Relaxed structures: RuFeIr4

Films of RuFeIr4 with (110) faces were cut to different thicknesses. Each has the bulk's composition, and bare surfaces. Indices refer to the conventional cell of the ordered crystal (Pmmm). The in-plane lattice was held at the bulk's, and all atoms relaxed.

The (110) surface of RuFeIr4 (Pmmm), 4.4 Å film, spin-polarized, relaxed in PBEsol:
12
Lattice="7.9996 0 0 0 4.6204 0 0 0 15.1831" pbc="T T F"
Ir 1.286 0.784 6.545
Ir 6.713 0.784 6.545
Fe 0 3.067 6.545
Ir 2.661 3.073 6.55
Ir 5.339 3.073 6.55
Ru 4 0.722 6.578
Fe 0 1.51 8.638
Ir 2.661 1.504 8.633
Ir 5.339 1.504 8.633
Ir 1.286 3.794 8.638
Ir 6.713 3.794 8.638
Ru 4 3.855 8.605

The (110) surface of RuFeIr4 (Pmmm), 6.5 Å film, spin-polarized, relaxed in PBEsol:
18
Lattice="7.9996 0 0 0 4.6204 0 0 0 17.3662" pbc="T T F"
Ir 1.298 0.748 6.558
Ir 6.702 0.748 6.558
Ru 4 0.752 6.559
Fe 0 3.046 6.575
Ir 2.67 3.049 6.554
Ir 5.33 3.049 6.554
Fe 0 1.511 8.683
Ir 2.652 1.511 8.683
Ir 5.347 1.511 8.683
Ir 1.28 3.822 8.683
Ru 4 3.822 8.683
Ir 6.719 3.822 8.683
Ir 1.298 2.275 10.808
Ru 4 2.271 10.807
Ir 6.702 2.275 10.808
Fe 0 4.597 10.791
Ir 2.67 4.595 10.812
Ir 5.33 4.595 10.812

The (110) surface of RuFeIr4 (Pmmm), 8.7 Å film, spin-polarized, relaxed in PBEsol:
24
Lattice="7.9996 0 0 0 4.6204 0 0 0 19.5493" pbc="T T F"
Ru 4 0.76 6.544
Fe 0 3.051 6.544
Ir 2.652 3.062 6.547
Ir 5.347 3.062 6.547
Ir 1.292 0.764 6.558
Ir 6.708 0.764 6.558
Fe 0 1.512 8.687
Ir 2.666 1.508 8.679
Ir 5.334 1.508 8.679
Ir 1.291 3.816 8.701
Ru 4 3.83 8.666
Ir 6.709 3.816 8.701
Ir 1.291 2.272 10.848
Ir 6.709 2.272 10.848
Ru 4 2.258 10.884
Fe 0 4.577 10.863
Ir 2.666 4.581 10.87
Ir 5.334 4.581 10.87
Ir 1.292 0.704 12.991
Ru 4 0.708 13.006
Ir 6.708 0.704 12.991
Fe 0 3.037 13.005
Ir 2.652 3.027 13.002
Ir 5.347 3.027 13.002
